Relaxed structures: Cs2AuInBr6

Hydrostatic pressure was applied to Cs2AuInBr6. The atoms and the lattice relaxed at each pressure.

Cs2AuInBr6 (Fm-3m), at 0.5 GPa, relaxed in PBE (Quantum ESPRESSO):
{"group": "Fm-3m", "cell": {"a": 11.106}, "sites": [["Au", "4b", 0, 0, 0.5], ["Br", "24e", 0, 0, 0.2494], ["Cs", "8c", 0.25, 0.25, 0.25], ["In", "4a", 0, 0, 0]]}

Cs2AuInBr6 (Fm-3m), at 1 GPa, relaxed in PBE (Quantum ESPRESSO):
{"group": "Fm-3m", "cell": {"a": 11.043}, "sites": [["Au", "4b", 0, 0, 0.5], ["Br", "24e", 0, 0, 0.2496], ["Cs", "8c", 0.25, 0.25, 0.25], ["In", "4a", 0, 0, 0]]}

Cs2AuInBr6 (Fm-3m), at 2 GPa, relaxed in PBE (Quantum ESPRESSO):
{"group": "Fm-3m", "cell": {"a": 10.934}, "sites": [["Au", "4b", 0, 0, 0.5], ["Br", "24e", 0, 0, 0.2497], ["Cs", "8c", 0.25, 0.25, 0.25], ["In", "4a", 0, 0, 0]]}
